Relaxed structures: CoPt3

The amount of Ga in CoPt3 was varied, by putting it in place of one Pt atom in cells of 32, 16 and 8 atoms. In each cell the atoms and the lattice relaxed.

Ga substituting for Pt in CoPt3 (Pm-3m), 4.17% Ga, spin-polarized, relaxed in PBEsol:
{"group": "P4/mmm", "cell": {"a": 7.672, "c": 7.621}, "sites": [["Co", "4j", 0.2543, 0.2543, 0], ["Co", "4k", 0.2487, 0.2487, 0.5], ["Ga", "1a", 0, 0, 0], ["Pt", "1b", 0, 0, 0.5], ["Pt", "1c", 0.5, 0.5, 0], ["Pt", "1d", 0.5, 0.5, 0.5], ["Pt", "2e", 0, 0.5, 0.5], ["Pt", "2f", 0, 0.5, 0], ["Pt", "8s", 0, 0.2477, 0.2446], ["Pt", "8t", 0.249, 0.5, 0.2513]]}

Ga substituting for Pt in CoPt3 (Pm-3m), 8.33% Ga, spin-polarized, relaxed in PBEsol:
{"group": "I4/mmm", "cell": {"a": 7.682, "c": 7.582}, "sites": [["Co", "8h", 0.2446, 0.2446, 0.5], ["Ga", "2a", 0, 0, 0], ["Pt", "2b", 0, 0, 0.5], ["Pt", "4c", 0, 0.5, 0], ["Pt", "16n", 0, 0.2486, 0.2436]]}

Ga substituting for Pt in CoPt3 (Pm-3m), 16.7% Ga, spin-polarized, relaxed in PBEsol:
{"group": "I4/mmm", "cell": {"a": 5.442, "c": 7.478}, "sites": [["Co", "4c", 0, 0.5, 0], ["Ga", "2b", 0, 0, 0.5], ["Pt", "2a", 0, 0, 0], ["Pt", "8f", 0.25, 0.25, 0.25]]}

Ga substituting for Pt in CoPt3 (Pm-3m), 16.7% Ga, spin-polarized, relaxed in HSE06 (doubtful):
{"group": "I4/mmm", "cell": {"a": 5.622, "c": 7.363}, "sites": [["Co", "4c", 0, 0.5, 0], ["Ga", "2b", 0, 0, 0.5], ["Pt", "2a", 0, 0, 0], ["Pt", "8f", 0.25, 0.25, 0.25]]}

Ga substituting for Pt in CoPt3 (Pm-3m), 16.7% Ga, spin-polarized, relaxed in HISS:
{"group": "I4/mmm", "cell": {"a": 5.62, "c": 7.335}, "sites": [["Co", "4c", 0, 0.5, 0], ["Ga", "2b", 0, 0, 0.5], ["Pt", "2a", 0, 0, 0], ["Pt", "8f", 0.25, 0.25, 0.25]]}
